Relaxed structures: SiGe2N4

Films of SiGe2N4 with (010) faces were cut to different thicknesses. Each has the bulk's composition, and bare surfaces. Indices refer to the conventional cell of the ordered crystal (P21/m). On the hexagonal axes of the simpler crystal in which Si and Ge aren't told apart, (010) is of the type {0001}. The in-plane lattice was held at the bulk's, and all atoms relaxed.

The (010) surface of SiGe2N4 (P21/m), 4.5 Å film, relaxed in PBEsol (VASP):
21
Lattice="7.9108 0 0 -3.8877 6.8525 0 0 0 16.0218" pbc="T T F"
N 3.917 2.239 6.14
N -0.865 2.345 6.379
N -1.483 6.548 6.428
N 2.371 4.96 6.482
Ge 5.577 1.459 6.59
Ge 3.827 4.06 6.622
Si 2.55 1.293 6.692
N 5.217 0.308 8.011
N 1.769 2.122 8.011
Ge -0.061 2.752 8.011
N 5.056 4.267 8.011
N 0.091 4.595 8.011
Si 1.647 5.396 8.011
Ge -1.474 5.6 8.011
Si 2.55 1.293 9.33
Ge 5.577 1.459 9.432
Ge 3.827 4.06 9.4
N 2.371 4.96 9.54
N -0.865 2.345 9.643
N -1.483 6.548 9.594
N 3.917 2.239 9.882

The (010) surface of SiGe2N4 (P21/m), 6.0 Å film, relaxed in PBEsol (VASP):
28
Lattice="7.9108 0 0 -3.8877 6.8525 0 0 0 17.5327" pbc="T T F"
N 3.915 2.252 6.222
N -1.037 2.441 6.353
N -1.341 6.643 6.388
N 2.367 4.774 6.473
Ge 5.513 1.426 6.692
Ge 3.895 4.037 6.717
Si 2.542 1.366 6.797
Ge -0.108 2.77 7.868
Si 1.668 5.33 7.916
Ge -1.426 5.637 7.861
N 5.413 0.216 8.036
N 5.026 4.513 8.044
N 0.091 4.601 8.045
N 1.596 2.017 8.055
N -1.002 2.34 9.489
N 3.932 2.251 9.487
N 2.427 4.835 9.477
N -1.39 6.636 9.497
Si 2.356 1.522 9.617
Ge 5.449 1.216 9.671
Ge 4.131 4.082 9.665
Si 1.481 5.486 10.736
Ge 0.128 2.816 10.816
Ge -1.49 5.427 10.841
N 5.364 0.209 11.145
N 1.656 2.078 11.06
N 5.06 4.411 11.18
N 0.108 4.601 11.311

The (010) surface of SiGe2N4 (P21/m), 7.6 Å film, relaxed in PBEsol (VASP):
35
Lattice="7.9108 0 0 -3.8877 6.8525 0 0 0 19.0436" pbc="T T F"
N 3.915 2.248 6.189
N -1.022 2.406 6.366
N -1.385 6.652 6.41
N 2.398 4.786 6.511
Ge 5.514 1.396 6.623
Ge 3.932 4.044 6.661
Si 2.523 1.383 6.765
Ge -0.141 2.777 7.922
Ge -1.395 5.666 7.917
N 5.334 0.191 7.984
N 1.605 2.086 8.028
N 5.106 4.443 7.995
N 0.095 4.595 7.99
Si 1.674 5.302 7.972
Ge 5.455 1.205 9.522
Si 2.329 1.522 9.522
N -0.919 2.197 9.522
N 3.921 2.251 9.522
Ge 4.128 4.107 9.522
N 2.479 4.942 9.522
N -1.502 6.642 9.522
N 1.605 2.086 11.015
N 5.106 4.443 11.049
N 5.334 0.191 11.059
Ge -0.141 2.777 11.122
N 0.095 4.595 11.054
Si 1.674 5.302 11.071
Ge -1.395 5.666 11.127
Si 2.523 1.383 12.279
Ge 5.514 1.396 12.421
Ge 3.932 4.044 12.383
N 2.398 4.786 12.533
N -1.385 6.652 12.634
N -1.022 2.406 12.678
N 3.915 2.248 12.855
